Relaxed structures: Ti2ZrMoC4

In Ti2ZrMoC4, every Ti atom was replaced by Hf or Ta. Each began in the structure of Ti2ZrMoC4, and the atoms and the lattice relaxed within its symmetry.

Ti2ZrMoC4 (Pmmm), relaxed in PBEsol (our DFT code):
{"group": "Pmmm", "cell": {"a": 3.1, "b": 4.396, "c": 6.244}, "sites": [["C", "1b", 0.5, 0, 0], ["C", "1d", 0.5, 0, 0.5], ["C", "2r", 0, 0.5, 0.2617], ["Mo", "1h", 0.5, 0.5, 0.5], ["Ti", "2q", 0, 0, 0.255], ["Zr", "1f", 0.5, 0.5, 0]]}

Ti2ZrMoC4 (Pmmm), relaxed in BEEF-vdW (VASP):
{"group": "Pmmm", "cell": {"a": 3.13, "b": 4.439, "c": 6.303}, "sites": [["C", "1b", 0.5, 0, 0], ["C", "1d", 0.5, 0, 0.5], ["C", "2r", 0, 0.5, 0.2613], ["Mo", "1h", 0.5, 0.5, 0.5], ["Ti", "2q", 0, 0, 0.2552], ["Zr", "1f", 0.5, 0.5, 0]]}

Hf2ZrMoC4 (Pmmm), relaxed in PBEsol (our DFT code):
{"group": "Pmmm", "cell": {"a": 3.205, "b": 4.547, "c": 6.437}, "sites": [["C", "1b", 0.5, 0, 0], ["C", "1d", 0.5, 0, 0.5], ["C", "2r", 0, 0.5, 0.261], ["Hf", "2q", 0, 0, 0.2537], ["Mo", "1h", 0.5, 0.5, 0.5], ["Zr", "1f", 0.5, 0.5, 0]]}

Hf2ZrMoC4 (Pmmm), relaxed in BEEF-vdW (VASP):
{"group": "Pmmm", "cell": {"a": 3.237, "b": 4.589, "c": 6.497}, "sites": [["C", "1b", 0.5, 0, 0], ["C", "1d", 0.5, 0, 0.5], ["C", "2r", 0, 0.5, 0.26], ["Hf", "2q", 0, 0, 0.2539], ["Mo", "1h", 0.5, 0.5, 0.5], ["Zr", "1f", 0.5, 0.5, 0]]}

Ta2ZrMoC4 (Pmmm), unstable to distortion according to a learned potential, relaxed in PBEsol (our DFT code):
{"group": "Pmmm", "cell": {"a": 3.147, "b": 4.475, "c": 6.312}, "sites": [["C", "1b", 0.5, 0, 0], ["C", "1d", 0.5, 0, 0.5], ["C", "2r", 0, 0.5, 0.2585], ["Mo", "1h", 0.5, 0.5, 0.5], ["Ta", "2q", 0, 0, 0.2562], ["Zr", "1f", 0.5, 0.5, 0]]}

Ta2ZrMoC4 (Pmmm), unstable to distortion according to a learned potential, relaxed in BEEF-vdW (VASP):
{"group": "Pmmm", "cell": {"a": 3.178, "b": 4.515, "c": 6.368}, "sites": [["C", "1b", 0.5, 0, 0], ["C", "1d", 0.5, 0, 0.5], ["C", "2r", 0, 0.5, 0.2575], ["Mo", "1h", 0.5, 0.5, 0.5], ["Ta", "2q", 0, 0, 0.2571], ["Zr", "1f", 0.5, 0.5, 0]]}

Hf2ZrMoC4 (Pmmm), held on the lattice of Ti2ZrMoC4, relaxed in r2SCAN (our DFT code):
{"group": "Pmmm", "cell": {"a": 3.125, "b": 4.431, "c": 6.29}, "sites": [["C", "1b", 0.5, 0, 0], ["C", "1d", 0.5, 0, 0.5], ["C", "2r", 0, 0.5, 0.2604], ["Hf", "2q", 0, 0, 0.2535], ["Mo", "1h", 0.5, 0.5, 0.5], ["Zr", "1f", 0.5, 0.5, 0]]}

Hf2ZrMoC4 (Pmmm), held on the lattice of Ti2ZrMoC4, relaxed in PBEsol (our DFT code):
{"group": "Pmmm", "cell": {"a": 3.1, "b": 4.396, "c": 6.244}, "sites": [["C", "1b", 0.5, 0, 0], ["C", "1d", 0.5, 0, 0.5], ["C", "2r", 0, 0.5, 0.2606], ["Hf", "2q", 0, 0, 0.2532], ["Mo", "1h", 0.5, 0.5, 0.5], ["Zr", "1f", 0.5, 0.5, 0]]}

Hf2ZrMoC4 (Pmmm), held on the lattice of Ti2ZrMoC4, relaxed in BEEF-vdW (VASP):
{"group": "Pmmm", "cell": {"a": 3.13, "b": 4.439, "c": 6.303}, "sites": [["C", "1b", 0.5, 0, 0], ["C", "1d", 0.5, 0, 0.5], ["C", "2r", 0, 0.5, 0.26], ["Hf", "2q", 0, 0, 0.2533], ["Mo", "1h", 0.5, 0.5, 0.5], ["Zr", "1f", 0.5, 0.5, 0]]}
